Relaxed structures: B2NP

A uniaxial stress strained B2NP along [001]. Positive strain is tensile. Indices refer to the conventional cell of the ordered crystal (Cm). The atoms and the rest of the lattice relaxed, so that the only stress is the imposed one.

B2NP (Cm), relaxed in PBE+D3(BJ) (VASP):
{"group": "Cm", "cell": {"a": 5.735, "b": 2.747, "c": 4.954, "beta": 101.47}, "sites": [["B", "2a", 0.006, 0, 0.9612], ["B", "2a", 0.4285, 0, 0.5148], ["N", "2a", 0.4838, 0, 0.832], ["P", "2a", 0.0844, 0, 0.3596]]}

B2NP (Cm), -2.4% uniaxial strain along [001], relaxed in PBE+D3(BJ) (VASP):
{"group": "Cm", "cell": {"a": 5.739, "b": 2.749, "c": 4.836, "beta": 98.66}, "sites": [["B", "2a", 0.0078, 0, 0.9614], ["B", "2a", 0.4272, 0, 0.5138], ["N", "2a", 0.4778, 0, 0.8331], ["P", "2a", 0.0898, 0, 0.3593]]}

B2NP (Cm), -1.2% uniaxial strain along [001], relaxed in PBE+D3(BJ) (VASP):
{"group": "Cm", "cell": {"a": 5.737, "b": 2.748, "c": 4.895, "beta": 100.08}, "sites": [["B", "2a", 0.0069, 0, 0.9613], ["B", "2a", 0.4279, 0, 0.5143], ["N", "2a", 0.4809, 0, 0.8324], ["P", "2a", 0.0871, 0, 0.3595]]}

B2NP (Cm), +1.2% uniaxial strain along [001], relaxed in PBE+D3(BJ) (VASP):
{"group": "Cm", "cell": {"a": 5.734, "b": 2.744, "c": 5.015, "beta": 102.78}, "sites": [["B", "2a", 0.0051, 0, 0.9609], ["B", "2a", 0.429, 0, 0.5155], ["N", "2a", 0.4868, 0, 0.8317], ["P", "2a", 0.0818, 0, 0.3595]]}

B2NP (Cm), +2.4% uniaxial strain along [001], relaxed in PBE+D3(BJ) (VASP):
{"group": "Cm", "cell": {"a": 5.73, "b": 2.743, "c": 5.075, "beta": 103.88}, "sites": [["B", "2a", 0.0042, 0, 0.9606], ["B", "2a", 0.4298, 0, 0.5161], ["N", "2a", 0.4889, 0, 0.8315], ["P", "2a", 0.0798, 0, 0.3594]]}

B2NP (Cm), +2.4% uniaxial strain along [001], other dimensions held, relaxed in PBE+D3(BJ) (VASP):
{"group": "Cm", "cell": {"a": 5.741, "b": 2.747, "c": 5.074, "beta": 101.76}, "sites": [["B", "2a", 0.0057, 0, 0.9604], ["B", "2a", 0.429, 0, 0.5168], ["N", "2a", 0.4851, 0, 0.8311], ["P", "2a", 0.0829, 0, 0.3592]]}
